Relaxed structures: Cd4HgS2Te3

Biaxial strain was applied to Cd4HgS2Te3 in the (100) plane. Positive strain is tensile. Indices refer to the conventional cell of the ordered crystal (Cm). The atoms and the rest of the lattice relaxed, so that the only stress is the imposed one.

Cd4HgS2Te3 (Cm), -2% biaxial strain in the (100) plane, relaxed in PBE (VASP):
{"group": "Cm", "cell": {"a": 14.963, "b": 4.413, "c": 10.778, "beta": 118.21}, "sites": [["Cd", "2a", 0.2148, 0, 0.799], ["Cd", "2a", 0.3144, 0.5, 0.205], ["Cd", "2a", 0.4018, 0, 0.6265], ["Cd", "2a", 0.491, 0.5, 0.9965], ["Hg", "2a", 0.0863, 0.5, 0.3731], ["S", "2a", 0.4039, 0, 0.865], ["S", "2a", 0.4949, 0.5, 0.237], ["Te", "2a", 0.0977, 0.5, 0.6433], ["Te", "2a", 0.1974, 0, 0.0488], ["Te", "2a", 0.2979, 0.5, 0.4558]]}

Cd4HgS2Te3 (Cm), -1% biaxial strain in the (100) plane, relaxed in PBE (VASP):
{"group": "Cm", "cell": {"a": 14.939, "b": 4.458, "c": 10.887, "beta": 119.1}, "sites": [["Cd", "2a", 0.0094, 0, 0.0024], ["Cd", "2a", 0.0986, 0.5, 0.3725], ["Cd", "2a", 0.1864, 0, 0.7951], ["Cd", "2a", 0.286, 0.5, 0.2012], ["Hg", "2a", 0.4138, 0, 0.6266], ["S", "2a", 0.0048, 0, 0.7631], ["S", "2a", 0.0955, 0.5, 0.135], ["Te", "2a", 0.201, 0, 0.5443], ["Te", "2a", 0.3023, 0.5, 0.9522], ["Te", "2a", 0.4022, 0, 0.3576]]}

Cd4HgS2Te3 (Cm), +1% biaxial strain in the (100) plane, relaxed in PBE (VASP):
{"group": "Cm", "cell": {"a": 14.903, "b": 4.548, "c": 11.107, "beta": 120.86}, "sites": [["Cd", "2a", 0.2125, 0, 0.7984], ["Cd", "2a", 0.3123, 0.5, 0.2047], ["Cd", "2a", 0.4005, 0, 0.6292], ["Cd", "2a", 0.4898, 0.5, 0.9993], ["Hg", "2a", 0.0863, 0.5, 0.374], ["S", "2a", 0.4056, 0, 0.8649], ["S", "2a", 0.4956, 0.5, 0.2365], ["Te", "2a", 0.0979, 0.5, 0.6409], ["Te", "2a", 0.1983, 0, 0.0463], ["Te", "2a", 0.3012, 0.5, 0.4558]]}

Cd4HgS2Te3 (Cm), +2% biaxial strain in the (100) plane, relaxed in PBE (VASP):
{"group": "Cm", "cell": {"a": 14.891, "b": 4.593, "c": 11.217, "beta": 121.73}, "sites": [["Cd", "2a", 0.0105, 0, 0.9999], ["Cd", "2a", 0.0998, 0.5, 0.37], ["Cd", "2a", 0.1884, 0, 0.7956], ["Cd", "2a", 0.2883, 0.5, 0.2017], ["Hg", "2a", 0.4137, 0, 0.6257], ["S", "2a", 0.0042, 0, 0.7638], ["S", "2a", 0.0939, 0.5, 0.1351], ["Te", "2a", 0.1977, 0, 0.5441], ["Te", "2a", 0.3015, 0.5, 0.9543], ["Te", "2a", 0.402, 0, 0.3597]]}

Cd4HgS2Te3 (Cm), +2% biaxial strain in the (100) plane, other dimensions held, relaxed in PBE (VASP):
{"group": "Cm", "cell": {"a": 14.994, "b": 4.593, "c": 11.217, "beta": 120.49}, "sites": [["Cd", "2a", 0.0106, 0, 0.0005], ["Cd", "2a", 0.1, 0.5, 0.3718], ["Cd", "2a", 0.188, 0, 0.7964], ["Cd", "2a", 0.2877, 0.5, 0.2011], ["Hg", "2a", 0.4129, 0, 0.6246], ["S", "2a", 0.0044, 0, 0.7636], ["S", "2a", 0.0949, 0.5, 0.1363], ["Te", "2a", 0.1985, 0, 0.5445], ["Te", "2a", 0.3015, 0.5, 0.9532], ["Te", "2a", 0.4015, 0, 0.3581]]}
